Relaxed structures: SiO2

In SiO2, one Si atom in 12 was replaced by Ga or Bi. All runs used one cell of 36 atoms, in which the atoms and the lattice relaxed.

Ga substituting for Si in SiO2 (P6322), 1 in 12, spin-polarized, relaxed in PBE (VASP):
{"group": "P3", "cell": {"a": 8.925, "c": 8.699}, "sites": [["Ga", "1a", 0, 0, 0.0586], ["O", "1a", 0, 0, 0.269], ["O", "1b", "1/3", "2/3", 0.2463], ["O", "1c", "2/3", "1/3", 0.2484], ["O", "3d", 0.0457, 0.1891, 0.5196], ["O", "3d", 0.1433, 0.5224, 0.4928], ["O", "3d", 0.1889, 0.4769, 0.999], ["O", "3d", 0.2187, 0.0712, 0.9894], ["O", "3d", 0.3569, 0.0015, 0.7489], ["O", "3d", 0.4763, 0.1901, 0.4959], ["O", "3d", 0.5422, 0.1373, 0.0002], ["Si", "1a", 0, 0, 0.453], ["Si", "1b", "1/3", "2/3", 0.0603], ["Si", "1b", "1/3", "2/3", 0.4316], ["Si", "1c", "2/3", "1/3", 0.0625], ["Si", "1c", "2/3", "1/3", 0.4339], ["Si", "3d", 0.3387, 0.0009, 0.5641], ["Si", "3d", 0.3481, 0.0047, 0.9356]]}

Bi substituting for Si in SiO2 (P6322), 1 in 12, spin-polarized, relaxed in PBE (VASP):
{"group": "P3", "cell": {"a": 8.92, "c": 8.834}, "sites": [["Bi", "1a", 0, 0, 0.063], ["O", "1a", 0, 0, 0.307], ["O", "1b", "1/3", "2/3", 0.2506], ["O", "1c", "2/3", "1/3", 0.2394], ["O", "3d", 0.0008, 0.6003, 0.7444], ["O", "3d", 0.0813, 0.8451, 0.9511], ["O", "3d", 0.1351, 0.5826, 0.0069], ["O", "3d", 0.1865, 0.1487, 0.5575], ["O", "3d", 0.1892, 0.7134, 0.4934], ["O", "3d", 0.4764, 0.2892, 0.9964], ["O", "3d", 0.5139, 0.3675, 0.4798], ["Si", "1a", 0, 0, 0.4905], ["Si", "1b", "1/3", "2/3", 0.068], ["Si", "1b", "1/3", "2/3", 0.4335], ["Si", "1c", "2/3", "1/3", 0.0572], ["Si", "1c", "2/3", "1/3", 0.4222], ["Si", "3d", 0.0012, 0.6548, 0.5685], ["Si", "3d", 0.0063, 0.638, 0.9248]]}
